Relaxed structures: CoV2S2Se2

Biaxial strain was applied to CoV2S2Se2 in the (001) plane. Positive strain is tensile. Indices refer to the conventional cell of the ordered crystal (Cm). The atoms and the rest of the lattice relaxed, so that the only stress is the imposed one.

CoV2S2Se2 (Cm), -0.5% biaxial strain in the (001) plane, relaxed in LDA (VASP):
{"group": "Cm", "cell": {"a": 11.966, "b": 3.209, "c": 5.836, "beta": 116.0}, "sites": [["Co", "2a", 0.0079, 0, 0.9834], ["S", "2a", 0.1384, 0.5, 0.9781], ["S", "2a", 0.3932, 0.5, 0.5628], ["Se", "2a", 0.0931, 0, 0.4379], ["Se", "2a", 0.3675, 0, 0.0298], ["V", "2a", 0.2409, 0.5, 0.6913], ["V", "2a", 0.259, 0, 0.3167]]}

CoV2S2Se2 (Cm), +0.5% biaxial strain in the (001) plane, relaxed in LDA (VASP):
{"group": "Cm", "cell": {"a": 12.086, "b": 3.242, "c": 5.818, "beta": 116.35}, "sites": [["Co", "2a", 0.4919, 0.5, 0.0167], ["S", "2a", 0.1081, 0, 0.4385], ["S", "2a", 0.3623, 0, 0.0226], ["Se", "2a", 0.1318, 0.5, 0.9694], ["Se", "2a", 0.4057, 0.5, 0.5607], ["V", "2a", 0.2416, 0.5, 0.6838], ["V", "2a", 0.2585, 0, 0.3083]]}

CoV2S2Se2 (Cm), +1% biaxial strain in the (001) plane, relaxed in LDA (VASP):
{"group": "Cm", "cell": {"a": 12.146, "b": 3.258, "c": 5.81, "beta": 116.53}, "sites": [["Co", "2a", 0.0082, 0, 0.9832], ["S", "2a", 0.1373, 0.5, 0.9772], ["S", "2a", 0.3912, 0.5, 0.5609], ["Se", "2a", 0.0949, 0, 0.44], ["Se", "2a", 0.3685, 0, 0.031], ["V", "2a", 0.2418, 0.5, 0.6919], ["V", "2a", 0.258, 0, 0.3159]]}

CoV2S2Se2 (Cm), +1% biaxial strain in the (001) plane, other dimensions held, relaxed in LDA (VASP):
{"group": "Cm", "cell": {"a": 12.146, "b": 3.258, "c": 5.838, "beta": 116.4}, "sites": [["Co", "2a", 0.0082, 0, 0.9832], ["S", "2a", 0.1375, 0.5, 0.9778], ["S", "2a", 0.3912, 0.5, 0.5616], ["Se", "2a", 0.095, 0, 0.4393], ["Se", "2a", 0.3681, 0, 0.0301], ["V", "2a", 0.2416, 0.5, 0.6917], ["V", "2a", 0.2583, 0, 0.3163]]}
